SrCdO2 (Pnma)

This crystal was built from SrZnO2 (Pnma) by replacing Zn by Cd.

How was it computed?
r2SCAN: meta-GGA DFT (our DFT code), gave the structure
HSE06: hybrid DFT (our DFT code), at the r2SCAN geometry
PBEsol: plane-wave DFT (our DFT code), relaxed for itself

Computing times, on virtual CPUs of a shared AMD EPYC server
Method | k-points | One run
r2SCAN (our DFT code) | 4×7×2 | 75 s on 1 CPU
PBEsol (our DFT code) | 4×7×2 | 37 s on 1 CPU
rMGGAC (VASP) | 4×7×2 | not given
r2SCAN+D3(BJ)-ATM (our DFT code) | 4×7×2 | 32 s on 1 CPU
HSE06 (our DFT code) | 2×4×1 | 54 s on 1 CPU
DD-RSH-CAM (our DFT code) | 2×4×1 | 55 s on 1 CPU
One run is the wall time to compute the 16-atom cell from scratch, at fixed geometry with those k-points, plus any analysis of its bands, orbitals and charges, which differs between methods. One run of DD-RSH-CAM (our DFT code) leaves out the run for its permittivity.

Where are the atoms?
The crystal is orthorhombic (Pnma). Its primitive cell in POSCAR format:
SrCdO2
1.0
5.9729 0 0
0 3.4586 0
0 0 11.7078
O Cd Sr
8 4 4
Direct
0.6437 0.25 0.2511
0.3563 0.75 0.7489
0.8563 0.75 0.7511
0.1437 0.25 0.2489
0.7441 0.25 0.9927
0.2559 0.75 0.0073
0.7559 0.75 0.4927
0.2441 0.25 0.5073
0.9035 0.25 0.3939
0.0965 0.75 0.6061
0.5965 0.75 0.8939
0.4035 0.25 0.1061
0.5978 0.25 0.6434
0.4022 0.75 0.3566
0.9022 0.75 0.1434
0.0978 0.25 0.8566

Sr has 7 O at 2.57 to 2.65 Å; Cd has 5 O at 2.22 to 2.43 Å.

What does the calculation predict?
Property | r2SCAN | HSE06 | PBEsol
Band gap (eV) | 1.21 | 2.02 | 0.75
Formation energy (eV/atom) | −2.125 | n/a | −1.960
Volume per atom (Å³) | 15.12 | n/a | 14.84
Bulk modulus (GPa) | n/a | n/a | 104
Harmonic-mean electron mass (m_e) | 0.288 | n/a | 0.250
Harmonic-mean hole mass (m_e) | 1.46 | n/a | 1.42

In r2SCAN the gap is indirect; the valence edge is mainly O p. The hybrid DD-RSH-CAM in our DFT code disagrees on the band gap, giving 3.04 eV.

What is known of its stability?
At 0 K, r2SCAN finds no imaginary vibration at the zone centre.